Relaxed structures: Li2TaNbO6

In Li2TaNbO6, every Ta atom was replaced by Sb or Bi. Each began in the structure of Li2TaNbO6, and the atoms and the lattice relaxed within its symmetry.

Li2BiNbO6 (R-3), held on the lattice of Li2TaNbO6, relaxed in PBEsol (VASP):
{"group": "R-3", "cell": {"a": 5.166, "c": 13.726}, "sites": [["Bi", "3b", 0, 0, 0.5], ["Li", "6c", 0, 0, 0.2813], ["Nb", "3a", 0, 0, 0], ["O", "18f", 0.0049, 0.6436, 0.7448]]}
